Relaxed structures: Be2MgZn2O5

Biaxial strain was applied to Be2MgZn2O5 in the (001) plane. Positive strain is tensile. Indices refer to the conventional cell of the ordered crystal (Cm). The atoms and the rest of the lattice relaxed, so that the only stress is the imposed one.

Be2MgZn2O5 (Cm), -3% biaxial strain in the (001) plane, relaxed in PBEsol (VASP):
{"group": "Cm", "cell": {"a": 15.58, "b": 2.895, "c": 4.305, "beta": 105.15}, "sites": [["Be", "2a", 0.2064, 0.5, 0.7257], ["Be", "2a", 0.2933, 0, 0.3074], ["Mg", "2a", 0.387, 0.5, 0.8849], ["O", "2a", 0.1137, 0.5, 0.8197], ["O", "2a", 0.2151, 0, 0.5122], ["O", "2a", 0.2854, 0.5, 0.0771], ["O", "2a", 0.3849, 0, 0.5894], ["O", "2a", 0.4988, 0.5, 0.202], ["Zn", "2a", 0.0005, 0.5, 0.5053], ["Zn", "2a", 0.1146, 0, 0.1263]]}

Be2MgZn2O5 (Cm), -1.5% biaxial strain in the (001) plane, relaxed in PBEsol (VASP):
{"group": "Cm", "cell": {"a": 15.821, "b": 2.939, "c": 4.224, "beta": 105.07}, "sites": [["Be", "2a", 0.2067, 0.5, 0.7259], ["Be", "2a", 0.2929, 0, 0.307], ["Mg", "2a", 0.3869, 0.5, 0.8863], ["O", "2a", 0.1142, 0.5, 0.8188], ["O", "2a", 0.2153, 0, 0.5115], ["O", "2a", 0.2854, 0.5, 0.0768], ["O", "2a", 0.385, 0, 0.5887], ["O", "2a", 0.4992, 0.5, 0.2019], ["Zn", "2a", 0.0003, 0.5, 0.5069], ["Zn", "2a", 0.1141, 0, 0.1262]]}

Be2MgZn2O5 (Cm), +1.5% biaxial strain in the (001) plane, relaxed in PBEsol (VASP):
{"group": "Cm", "cell": {"a": 16.255, "b": 3.029, "c": 4.046, "beta": 104.06}, "sites": [["Be", "2a", 0.2079, 0.5, 0.722], ["Be", "2a", 0.293, 0, 0.312], ["Mg", "2a", 0.1132, 0, 0.1164], ["O", "2a", 0.0002, 0, 0.2012], ["O", "2a", 0.1151, 0.5, 0.8166], ["O", "2a", 0.2148, 0, 0.5062], ["O", "2a", 0.2846, 0.5, 0.0795], ["O", "2a", 0.385, 0, 0.5866], ["Zn", "2a", 0.3866, 0.5, 0.9], ["Zn", "2a", 0.4997, 0, 0.5097]]}

Be2MgZn2O5 (Cm), +3% biaxial strain in the (001) plane, relaxed in PBEsol (VASP):
{"group": "Cm", "cell": {"a": 16.46, "b": 3.074, "c": 3.946, "beta": 103.23}, "sites": [["Be", "2a", 0.2082, 0.5, 0.7224], ["Be", "2a", 0.2928, 0, 0.3116], ["Mg", "2a", 0.1132, 0, 0.1191], ["O", "2a", 0.1151, 0.5, 0.815], ["O", "2a", 0.2148, 0, 0.5067], ["O", "2a", 0.2846, 0.5, 0.0794], ["O", "2a", 0.3847, 0, 0.5844], ["O", "2a", 0.5, 0.5, 0.1994], ["Zn", "2a", 0.3868, 0.5, 0.9008], ["Zn", "2a", 0.4997, 0, 0.5112]]}

Be2MgZn2O5 (Cm), +3% biaxial strain in the (001) plane, other dimensions held, relaxed in PBEsol (VASP):
{"group": "Cm", "cell": {"a": 16.427, "b": 3.074, "c": 4.146, "beta": 103.78}, "sites": [["Be", "2a", 0.2077, 0.5, 0.7244], ["Be", "2a", 0.2932, 0, 0.3156], ["Mg", "2a", 0.1131, 0, 0.1138], ["O", "2a", 0, 0, 0.205], ["O", "2a", 0.1148, 0.5, 0.8187], ["O", "2a", 0.2143, 0, 0.5038], ["O", "2a", 0.2849, 0.5, 0.0773], ["O", "2a", 0.385, 0, 0.5894], ["Zn", "2a", 0.3871, 0.5, 0.8974], ["Zn", "2a", 0.4998, 0, 0.5046]]}
